Relaxed structures: Zr6VGa2

The outermost plane of Ga on both faces of a (10-10) film of Zr6VGa2 was replaced by Al, In or Sn. The film has 18 atoms in its cell. They relaxed, at the in-plane lattice that an earlier step gave it.

A (10-10) film of Zr6VGa2, about 13 Å thick (on the ordered crystal's own axes), relaxed in PBEsol:
18
Lattice="7.5331 0 0 0 3.6204 0 0 0 24.7076" pbc="T T F"
Zr 2.195 0 6.746
Ga 0.054 1.81 7.033
Zr 4.763 1.81 7.276
V 3.879 0 8.98
Zr 6.732 0 9.058
Zr 1.919 1.81 9.159
Zr 4.654 1.81 10.787
Ga 7.493 1.81 11.224
Zr 2.209 0 11.75
Zr 5.976 0 12.957
Ga 3.727 1.81 13.484
Zr 0.888 1.81 13.921
Zr 5.686 1.81 15.549
Zr 2.965 0 15.65
V 0.112 0 15.728
Zr 0.997 1.81 17.432
Ga 3.82 1.81 17.674
Zr 5.962 0 17.961

A (10-10) film of Zr6VGa2, about 13 Å thick (on the ordered crystal's own axes), relaxed in r2SCAN:
18
Lattice="7.5331 0 0 0 3.6204 0 0 0 24.7076" pbc="T T F"
Zr 2.171 0 6.597
Ga 0.058 1.81 6.941
Zr 4.77 1.81 7.131
V 3.895 0 8.861
Zr 6.742 0 8.997
Zr 1.936 1.81 9.099
Zr 4.625 1.81 10.748
Ga 7.495 1.81 11.2
Zr 2.208 0 11.744
Zr 5.974 0 12.964
Ga 3.728 1.81 13.508
Zr 0.858 1.81 13.959
Zr 5.703 1.81 15.609
Zr 2.975 0 15.711
V 0.129 0 15.847
Zr 1.004 1.81 17.576
Ga 3.825 1.81 17.767
Zr 5.937 0 18.11

A (10-10) film of Zr6VGa2, about 13 Å thick (on the ordered crystal's own axes), with Al for the outermost Ga, spin-polarized, relaxed in PBEsol:
18
Lattice="7.5331 0 0 0 3.6204 0 0 0 24.2157" pbc="T T F"
Zr 2.277 0 6.483
Al 0.055 1.81 6.683
Zr 4.739 1.81 7.081
V 3.854 0 8.781
Zr 6.725 0 8.813
Zr 1.89 1.81 8.885
Zr 4.657 1.81 10.551
Ga 7.493 1.81 10.977
Zr 2.21 0 11.494
Zr 5.976 0 12.722
Ga 3.726 1.81 13.239
Zr 0.89 1.81 13.664
Zr 5.656 1.81 15.33
V 0.087 0 15.435
Zr 2.959 0 15.402
Zr 0.973 1.81 17.135
Al 3.821 1.81 17.533
Zr 6.044 0 17.733

A (10-10) film of Zr6VGa2, about 13 Å thick (on the ordered crystal's own axes), with In for the outermost Ga, relaxed in PBEsol:
18
Lattice="7.5331 0 0 0 3.6204 0 0 0 24.2157" pbc="T T F"
Zr 2.399 0 6.407
In 0.017 1.81 6.385
Zr 4.724 1.81 7.151
V 3.794 0 8.833
Zr 1.853 1.81 8.832
Zr 6.715 0 8.878
Zr 4.681 1.81 10.534
Ga 7.502 1.81 10.997
Zr 2.214 0 11.472
Zr 5.981 0 12.744
Ga 3.736 1.81 13.219
Zr 0.914 1.81 13.681
Zr 2.949 0 15.337
V 0.027 0 15.383
Zr 5.62 1.81 15.384
Zr 0.958 1.81 17.065
Zr 6.165 0 17.809
In 3.783 1.81 17.83

A (10-10) film of Zr6VGa2, about 13 Å thick (on the ordered crystal's own axes), with In for the outermost Ga, relaxed in r2SCAN:
18
Lattice="7.5331 0 0 0 3.6204 0 0 0 24.2157" pbc="T T F"
Zr 2.389 0 6.242
In 0.036 1.81 6.296
Zr 4.729 1.81 6.964
V 3.848 0 8.679
Zr 6.715 0 8.805
Zr 1.894 1.81 8.798
Zr 4.616 1.81 10.507
Ga 7.48 1.81 10.961
Zr 2.191 0 11.47
Zr 5.958 0 12.746
Ga 3.714 1.81 13.255
Zr 0.849 1.81 13.709
Zr 2.948 0 15.411
Zr 5.661 1.81 15.418
V 0.082 0 15.537
Zr 0.963 1.81 17.252
In 3.803 1.81 17.92
Zr 6.155 0 17.974

A (10-10) film of Zr6VGa2, about 13 Å thick (on the ordered crystal's own axes), with Sn for the outermost Ga, relaxed in PBEsol:
18
Lattice="7.5331 0 0 0 3.6204 0 0 0 24.2157" pbc="T T F"
Zr 2.3 0 6.411
Sn 7.513 1.81 6.471
Zr 4.68 1.81 7.077
V 3.846 0 8.795
Zr 6.756 0 8.874
Zr 1.896 1.81 8.867
Zr 4.69 1.81 10.528
Ga 7.517 1.81 10.993
Zr 2.235 0 11.484
Zr 6.001 0 12.732
Ga 3.75 1.81 13.222
Zr 0.923 1.81 13.688
Zr 2.99 0 15.342
Zr 5.662 1.81 15.349
V 0.079 0 15.42
Zr 0.913 1.81 17.138
Sn 3.746 1.81 17.745
Zr 6.067 0 17.804

A (10-10) film of Zr6VGa2, about 13 Å thick (on the ordered crystal's own axes), with Sn for the outermost Ga, relaxed in r2SCAN:
18
Lattice="7.5331 0 0 0 3.6204 0 0 0 24.2157" pbc="T T F"
Zr 2.301 0 6.258
Sn 7.527 1.81 6.385
Zr 4.691 1.81 6.925
V 3.872 0 8.666
Zr 6.76 0 8.813
Zr 1.919 1.81 8.816
Zr 4.64 1.81 10.494
Ga 7.503 1.81 10.966
Zr 2.219 0 11.476
Zr 5.986 0 12.74
Ga 3.737 1.81 13.25
Zr 0.874 1.81 13.722
Zr 2.993 0 15.403
Zr 5.686 1.81 15.4
V 0.105 0 15.55
Zr 0.925 1.81 17.29
Sn 3.76 1.81 17.831
Zr 6.067 0 17.958
